Relaxed structures: TaC

In TaC, every Ta atom was replaced by Nb or In. Each began in the structure of TaC, and the atoms and the lattice relaxed within its symmetry.

TaC (P63/mmc), relaxed in PBEsol (GPAW):
{"group": "P6_3/mmc", "cell": {"a": 3.684, "c": 4.389}, "sites": [["C", "2c", "1/3", "2/3", 0.25], ["Ta", "2d", "1/3", "2/3", 0.75]]}

TaC (P63/mmc), relaxed in optB86b-vdW (VASP):
{"group": "P6_3/mmc", "cell": {"a": 3.7, "c": 4.415}, "sites": [["C", "2c", "1/3", "2/3", 0.25], ["Ta", "2d", "1/3", "2/3", 0.75]]}

NbC (P63/mmc), relaxed in PBEsol (GPAW):
{"group": "P6_3/mmc", "cell": {"a": 3.672, "c": 4.404}, "sites": [["C", "2c", "1/3", "2/3", 0.25], ["Nb", "2d", "1/3", "2/3", 0.75]]}

NbC (P63/mmc), relaxed in r2SCAN (VASP):
{"group": "P6_3/mmc", "cell": {"a": 3.698, "c": 4.445}, "sites": [["C", "2c", "1/3", "2/3", 0.25], ["Nb", "2d", "1/3", "2/3", 0.75]]}

NbC (P63/mmc), relaxed in LDA (SIESTA):
{"group": "P6_3/mmc", "cell": {"a": 3.669, "c": 4.396}, "sites": [["C", "2c", "1/3", "2/3", 0.25], ["Nb", "2d", "1/3", "2/3", 0.75]]}

InC (P63/mmc), relaxed in PBEsol (GPAW):
{"group": "P6_3/mmc", "cell": {"a": 3.834, "c": 4.984}, "sites": [["C", "2c", "1/3", "2/3", 0.25], ["In", "2d", "1/3", "2/3", 0.75]]}

InC (P63/mmc), relaxed in optB86b-vdW (VASP):
{"group": "P6_3/mmc", "cell": {"a": 3.861, "c": 5.072}, "sites": [["C", "2c", "1/3", "2/3", 0.25], ["In", "2d", "1/3", "2/3", 0.75]]}

InC (P63/mmc), relaxed in r2SCAN (VASP):
{"group": "P6_3/mmc", "cell": {"a": 3.858, "c": 5.046}, "sites": [["C", "2c", "1/3", "2/3", 0.25], ["In", "2d", "1/3", "2/3", 0.75]]}

InC (P63/mmc), relaxed in LDA (SIESTA):
{"group": "P6_3/mmc", "cell": {"a": 3.814, "c": 5.019}, "sites": [["C", "2c", "1/3", "2/3", 0.25], ["In", "2d", "1/3", "2/3", 0.75]]}
